Relaxed structures: WBO4

Superlattices of WBO4 and MoBO4 were built with (001) interfaces. Each has n planes of W and then n of Mo, and n was varied. Each stands free: its atoms and lattice relaxed, so the two kinds of layer share one in-plane lattice. The two pure crystals are given unstrained, in the same structure.

WBO4 (I-4), relaxed in OFR2 (VASP):
{"group": "I-4", "cell": {"a": 5.487, "c": 6.173}, "sites": [["B", "2d", 0, 0.5, 0.75], ["O", "8g", 0.0801, 0.3002, 0.8909], ["W", "2a", 0, 0, 0]]}

MoWB2O8 (P-4), 1 + 1 superlattice, spin-polarized, relaxed in r2SCAN (GPAW):
{"group": "P-4", "cell": {"a": 4.779, "c": 7.532}, "sites": [["B", "2g", 0, 0.5, 0.7588], ["Mo", "1a", 0, 0, 0], ["O", "4h", 0.1384, 0.2871, 0.8545], ["O", "4h", 0.2189, 0.6295, 0.6331], ["W", "1d", 0.5, 0.5, 0.5]]}

MoWB2O8 (P-4), 1 + 1 superlattice, spin-polarized, relaxed in PBEsol (Quantum ESPRESSO):
{"group": "P-4", "cell": {"a": 4.796, "c": 7.595}, "sites": [["B", "2g", 0, 0.5, 0.7556], ["Mo", "1a", 0, 0, 0], ["O", "4h", 0.1312, 0.2837, 0.8562], ["O", "4h", 0.219, 0.6249, 0.6369], ["W", "1d", 0.5, 0.5, 0.5]]}

MoWB2O8 (P-4), 2 + 2 superlattice, spin-polarized, relaxed in r2SCAN (VASP):
{"group": "P-4", "cell": {"a": 5.321, "c": 12.819}, "sites": [["B", "1a", 0, 0, 0], ["B", "1b", 0, 0, 0.5], ["B", "2f", 0.5, 0.5, 0.2502], ["Mo", "2g", 0, 0.5, 0.1254], ["O", "4h", 0.0958, 0.7978, 0.0666], ["O", "4h", 0.0966, 0.8002, 0.5672], ["O", "4h", 0.298, 0.4031, 0.1847], ["O", "4h", 0.2996, 0.4037, 0.6818], ["W", "2g", 0, 0.5, 0.6245]]}

MoWB2O8 (P-4), 2 + 2 superlattice, spin-polarized, relaxed in PBEsol (Quantum ESPRESSO):
{"group": "P-4", "cell": {"a": 5.499, "c": 12.749}, "sites": [["B", "1a", 0, 0, 0], ["B", "1b", 0, 0, 0.5], ["B", "2f", 0.5, 0.5, 0.2516], ["Mo", "2g", 0, 0.5, 0.1264], ["O", "4h", 0.0609, 0.7942, 0.0675], ["O", "4h", 0.0645, 0.7977, 0.5683], ["O", "4h", 0.2953, 0.4371, 0.1846], ["O", "4h", 0.2963, 0.437, 0.6798], ["W", "2g", 0, 0.5, 0.6235]]}

MoBO4 (I-4), spin-polarized, relaxed in OFR2 (VASP):
{"group": "I-4", "cell": {"a": 4.646, "c": 7.749}, "sites": [["B", "2d", 0, 0.5, 0.75], ["Mo", "2a", 0, 0, 0], ["O", "8g", 0.1436, 0.2792, 0.8569]]}
